Orthorhombic CrSeBr from first principles

The starting structure is a calculated one, made by putting other elements into a structure from the Materials Project or the Crystallography Open Database and relaxing it with the learned potential PET-OMat.

How was it computed?
The geometry is from rVV10 (VASP, 500 eV cutoff) under symmetry constraints. Single-point runs followed with the hybrid HSE06 (our DFT code). Values from r2SCAN+rVV10 (our DFT code) follow a separate relaxation.

Computing times, on virtual CPUs of a shared AMD EPYC server
Method | k-points | One run
rVV10 (VASP) | 7×5×4 | not given
r2SCAN+rVV10 (our DFT code) | 7×5×4 | 40 s on 1 CPU
r2SCAN-L (VASP) | 7×5×4 | not given
TASK (VASP) | 7×5×4 | not given
HSE06 (our DFT code) | 4×3×2 | 71 s on 1 CPU
PBEsol+DMFT (w2dynamics) | 10×8×4 | not given
One run is the wall time to compute the 6-atom cell from scratch, at fixed geometry with those k-points, plus any analysis of its bands, orbitals and charges, which differs between methods. DMFT's k-points and times are for primitive cells, which can have fewer atoms, and one run covers its bands and all the iterations of its loop.

The formation energy's elemental references include the Br2 molecule. Bulk CrSeBr was computed with parallel spins. At its relaxed geometry under rVV10, the lower of two antiparallel starts ends within 15 meV per magnetic atom, so the true order is left open. The geometry comes from the rVV10 functional, which tends to make lattice constants too large, by up to about 3%.

Where are the atoms?
{"space_group": "Pmmn (No. 59, origin choice 1)", "abc_angstrom": [3.668, 5.09, 7.768], "angles": [90, 90, 90], "sites": [["Cr", "2a", 0, 0, 0.1403], ["Se", "2b", 0, 0.5, 0.0861], ["Br", "2b", 0.5, 0, 0.3678]]}

What is known of its stability?
At 0 K, rVV10 finds no imaginary vibration at the zone centre.

What does the calculation predict?
Property | Method and value
Band gap (eV) | rVV10 gives 0.10, HSE06 gives 1.03, r2SCAN+rVV10 gives 0.52
Formation energy (eV/atom) | rVV10 gives −0.726, r2SCAN+rVV10 gives −1.044
Spin moment per atom (μB) | rVV10 gives 1.00, HSE06 gives 1.00, r2SCAN+rVV10 gives 1.00
Volume per atom (Å³) | rVV10 gives 24.17, r2SCAN+rVV10 gives 23.60

The rVV10 gap is so narrow that the bands may be crossed or inverted. Dynamical mean-field theory (PBEsol+DMFT in w2dynamics; U = 5.7 eV and J = 0.7 eV on Cr d; a static U of 3 eV on Br p and 3 eV on Se p) describes the paramagnet at 600 K. Such results depend on U and J, and a gap is typically 0.6 eV off. The paramagnet is an insulator, whose states are 41% Cr d just below the gap and 72% just above. It has a gap of about 0.7 eV and unscreened d moments of up to 3.3 μB.